Triclinic H2InI3Br2 from first principles

H2InI3Br2 was modelled from H2GaCl5 (P1) by replacing Ga by In, then replacing Cl by I, then replacing 40% of the I by Br in an ordered pattern.

Method
r2SCAN+D3(BJ): meta-GGA DFT (our DFT code), gave the structure
G0W0@r2SCAN: many-body GW (VASP), at the r2SCAN+D3(BJ) geometry

Computing times, on virtual CPUs of a shared Intel Xeon server
Method | k-points | One run
r2SCAN+D3(BJ) (our DFT code) | 5×4×4 | 3.2 min on 2 CPUs
r2SCAN+D4 (our DFT code) | 5×4×4 | 2.9 min on 1 CPU
RS-DDH (VASP) | 3×2×2 | not given
HSE06+D3(BJ) (our DFT code) | 3×2×2 | 3.9 min on 1 CPU
G0W0@r2SCAN (VASP) | 3×2×2 | not given
evGW0@r2SCAN (VASP) | 3×2×2 | not given
One run is the wall time to compute the 8-atom cell from scratch, at fixed geometry with those k-points, plus any analysis of its bands, orbitals and charges, which differs between methods. One run of RS-DDH (VASP) leaves out the run for its permittivity. Semilocal runs correct the energies, forces and stresses of HSE06+D3(BJ) (our DFT code) for a coarse k-mesh, and a single run's time leaves them out.

The G0W0@r2SCAN k-mesh misses a band edge, which was reached by a step of 0.10 eV along the r2SCAN+D3(BJ) bands. Spin-orbit coupling is left out of the properties listed below, though the crystal holds I. The formation energy's elemental references include the Br2 molecule and the I2 molecule.

Structure
data_H2InI3Br2
_symmetry_space_group_name_H-M 'P1'
_symmetry_Int_Tables_number 1
_cell_length_a 5.695
_cell_length_b 7.237
_cell_length_c 7.623
_cell_angle_alpha 83.38
_cell_angle_beta 68.41
_cell_angle_gamma 69.39
loop_
_atom_site_label
_atom_site_fract_x
_atom_site_fract_y
_atom_site_fract_z
H1 0.5119 0.0656 0.7917
H2 0.5503 0.3924 0.4045
I1 0.0375 0.114 0.3092
Br1 0.429 0.9079 0.7272
Br2 0.8517 0.6766 0.0714
I2 0.2363 0.5214 0.5134
I3 0.6317 0.2788 0.8756
In1 0.9573 0.986 0.0277

Stability
At 0 K, r2SCAN+D3(BJ) finds no imaginary vibration at the zone centre. Its r2SCAN+D3(BJ) energy of mixing from H2InI5 and H2InBr5 in the P1 structure is +8 meV/atom.

Properties
Band gap (eV): r2SCAN+D3(BJ) gives 2.79, G0W0@r2SCAN gives 4.63
Formation energy (eV/atom): r2SCAN+D3(BJ) gives −0.604
Volume per atom (Å³): r2SCAN+D3(BJ) gives 34.17

In r2SCAN+D3(BJ) the gap is nearly direct; the valence edge is mainly I p; the conduction edge is mainly In s and I p. The self-consistent evGW0@r2SCAN in the program VASP gives a band gap of 4.92 eV. Local-orbital PBEsol+D3(BJ) in the program SIESTA disagrees on the volume per atom, giving 28.79 Å³. VdW-DF2 in the program VASP has no result, as its relaxation didn't settle in 14 steps.